Crystal record: Zr2PdBi3 (P-4m2)

Zr2PdBi3 was built from Hf2PdSb3 (P-4m2) by replacing Hf by Zr, then replacing Sb by Bi.

How was it computed?
Structure relaxed by r2SCAN in our DFT code. Relaxed separately: the hybrid HSE06 (our DFT code), PBEsol (our DFT code) and the machine-learned potential PET-MAD-S 1.6.

Computing times, on virtual CPUs of a shared Intel Xeon server
Method | k-points | One run
r2SCAN (our DFT code) | 10×10×5 | 2.6 min on 1 CPU
PBEsol (our DFT code) | 10×10×5 | 98 s on 1 CPU
MS-PBEl (VASP) | 10×10×5 | not given
r2SCAN+SOC (our DFT code) | 10×10×5 | 3.6 min on 2 CPUs
HISS (our DFT code) | 8×8×4 | 3.1 min on 4 CPUs
HSE06 (our DFT code) | 8×8×4 | 2.7 min on 4 CPUs
PET-MAD-S 1.6 | n/a | under 1 s on 1 CPU
One run is the wall time to compute the 6-atom cell from scratch, at fixed geometry with those k-points, plus any analysis of its bands, orbitals and charges, which differs between methods.

HSE06 tends to make a metal's bands too wide and its moments too large, so a GGA is often nearer to measurement. The density of states is a broadened average over interpolated bands, and can be 20% or more from the value at the Fermi level itself.

Where are the atoms?
data_Zr2PdBi3
_symmetry_space_group_name_H-M 'P-4m2'
_symmetry_Int_Tables_number 115
_cell_length_a 4.079
_cell_length_b 4.079
_cell_length_c 8.755
_cell_angle_alpha 90
_cell_angle_beta 90
_cell_angle_gamma 90
loop_
_atom_site_label
_atom_site_fract_x
_atom_site_fract_y
_atom_site_fract_z
Pd1 0 0 0
Bi1 0.5 0.5 0
Bi2 0.5 0 0.3742
Zr1 0 0.5 0.2584

What is known of its stability?
At 0 K, r2SCAN finds no imaginary vibration at the zone centre.

What does the calculation predict?
Property | Method and value
Formation energy (eV/atom) | r2SCAN gives −0.391, HSE06 gives −0.458, PBEsol gives −0.386, PET-MAD-S 1.6 gives −0.400
Volume per atom (Å³) | r2SCAN gives 24.28, HSE06 gives 23.93, PBEsol gives 23.51, PET-MAD-S 1.6 gives 24.30
Bulk modulus (GPa) | PBEsol gives 97, PET-MAD-S 1.6 gives 83
Density of states at E_F (states/eV per atom) | r2SCAN gives 0.54, HSE06 gives 0.45, PBEsol gives 0.62
Shear modulus (GPa) | PBEsol gives 30, PET-MAD-S 1.6 gives 29
Debye temperature from elasticity (K) | PBEsol gives 194, PET-MAD-S 1.6 gives 192

It has no band gap in r2SCAN, and the states at the Fermi level are mainly Zr d and Bi p. It has none in HISS or HSE06 either.